ZrNiAuSi2 (I-4m2)

This crystal was built from ZrNiCuSi2 (I-4m2) by replacing Cu by Au.

Method
r2SCAN: meta-GGA DFT (our DFT code), gave the structure
HSE06: hybrid DFT (our DFT code), relaxed for itself
PBEsol: plane-wave DFT (our DFT code), relaxed for itself
SevenNet-0: machine-learned potential, relaxed for itself

Computing times, on virtual CPUs of a shared AMD EPYC server
Method | k-points | One run
r2SCAN (our DFT code) | 10×10×10 | 55 s on 1 CPU
r2SCAN (VASP) | 10×10×10 | not given
PBEsol (our DFT code) | 10×10×10 | 31 s on 1 CPU
TM (VASP) | 10×10×10 | not given
r2SCAN+rVV10 (our DFT code) | 10×10×10 | 29 s on 1 CPU
HSE06 (our DFT code) | 8×8×8 | 41 s on 4 CPUs
SevenNet-0 | n/a | under 1 s on 1 CPU
One run is the wall time to compute the 5-atom cell from scratch, at fixed geometry with those k-points, plus any analysis of its bands, orbitals and charges, which differs between methods.

The properties listed below are for a state with no moment on Ni. HSE06 tends to make a metal's bands too wide and its moments too large, so a GGA is often nearer to measurement. The density of states is a broadened average over interpolated bands, and can be 20% or more from the value at the Fermi level itself.

Structure
The crystal is tetragonal (I-4m2). Its primitive cell in fractional coordinates:
a, b, c = 3.85, 3.85, 5.827 Å; α, β, γ = 109.29°, 109.29°, 90°
Si 0.6104 0.6104 0.2208
Si 0.3896 0.3896 0.7792
Ni 0.25 0.75 0.5
Au 0.75 0.25 0.5
Zr 0 0 0

Stability
At 0 K, PBEsol finds no imaginary vibration at the zone centre, though SevenNet-0 finds a vibration that is very soft or unstable.

Properties
Property | r2SCAN | HSE06 | PBEsol | SevenNet-0
Formation energy (eV/atom) | −0.547 | −0.579 | −0.615 | −0.525
Volume per atom (Å³) | 15.27 | 15.20 | 15.05 | 15.68
Bulk modulus (GPa) | 168 | 170 | 172 | 163
Density of states at E_F (states/eV per atom) | 0.34 | 0.25 | 0.36 | n/a
Shear modulus (GPa) | 65 | 66 | 65 | 21
Debye temperature from elasticity (K) | 366 | 369 | 365 | 214
Highest phonon at Γ (cm⁻¹) | n/a | 540 | 536 | 542

It has no band gap in r2SCAN, and the states at the Fermi level are mainly Zr d and Ni d. It has none in HSE06 either.